Relaxed structures: In4PAsSb2

In In4PAsSb2, every In atom was replaced by B or Al. Each began in the structure of In4PAsSb2, and the atoms and the lattice relaxed within its symmetry.

In4PAsSb2 (R3m), relaxed in r2SCAN:
{"group": "R3m", "cell": {"a": 4.444, "c": 43.606}, "sites": [["As", "3a", 0, 0, 0.2534], ["In", "3a", 0, 0, 0.1929], ["In", "3a", 0, 0, 0.4373], ["In", "3a", 0, 0, 0.6812], ["In", "3a", 0, 0, 0.939], ["P", "3a", 0, 0, 0.9979], ["Sb", "3a", 0, 0, 0.5019], ["Sb", "3a", 0, 0, 0.7463]]}

In4PAsSb2 (R3m), relaxed in PBEsol:
{"group": "R3m", "cell": {"a": 4.423, "c": 43.357}, "sites": [["As", "3a", 0, 0, 0.2537], ["In", "3a", 0, 0, 0.1932], ["In", "3a", 0, 0, 0.4372], ["In", "3a", 0, 0, 0.6808], ["In", "3a", 0, 0, 0.9391], ["P", "3a", 0, 0, 0.9982], ["Sb", "3a", 0, 0, 0.5018], ["Sb", "3a", 0, 0, 0.7461]]}

B4PAsSb2 (R3m), relaxed in r2SCAN:
{"group": "R3m", "cell": {"a": 3.516, "c": 34.443}, "sites": [["As", "3a", 0, 0, 0.2531], ["B", "3a", 0, 0, 0.1935], ["B", "3a", 0, 0, 0.4375], ["B", "3a", 0, 0, 0.6804], ["B", "3a", 0, 0, 0.9395], ["P", "3a", 0, 0, 0.9962], ["Sb", "3a", 0, 0, 0.5029], ["Sb", "3a", 0, 0, 0.747]]}

B4PAsSb2 (R3m), relaxed in PBEsol:
{"group": "R3m", "cell": {"a": 3.499, "c": 34.301}, "sites": [["As", "3a", 0, 0, 0.2532], ["B", "3a", 0, 0, 0.1936], ["B", "3a", 0, 0, 0.4375], ["B", "3a", 0, 0, 0.6803], ["B", "3a", 0, 0, 0.9395], ["P", "3a", 0, 0, 0.9963], ["Sb", "3a", 0, 0, 0.5028], ["Sb", "3a", 0, 0, 0.7468]]}

Al4PAsSb2 (R3m), relaxed in r2SCAN:
{"group": "R3m", "cell": {"a": 4.154, "c": 40.828}, "sites": [["Al", "3a", 0, 0, 0.0608], ["Al", "3a", 0, 0, 0.3192], ["Al", "3a", 0, 0, 0.5628], ["Al", "3a", 0, 0, 0.8065], ["As", "3a", 0, 0, 0.7462], ["P", "3a", 0, 0, 0.0026], ["Sb", "3a", 0, 0, 0.2541], ["Sb", "3a", 0, 0, 0.4978]]}

Al4PAsSb2 (R3m), relaxed in PBEsol:
{"group": "R3m", "cell": {"a": 4.144, "c": 40.729}, "sites": [["Al", "3a", 0, 0, 0.0608], ["Al", "3a", 0, 0, 0.3194], ["Al", "3a", 0, 0, 0.5628], ["Al", "3a", 0, 0, 0.8064], ["As", "3a", 0, 0, 0.746], ["P", "3a", 0, 0, 0.0024], ["Sb", "3a", 0, 0, 0.2542], ["Sb", "3a", 0, 0, 0.4979]]}
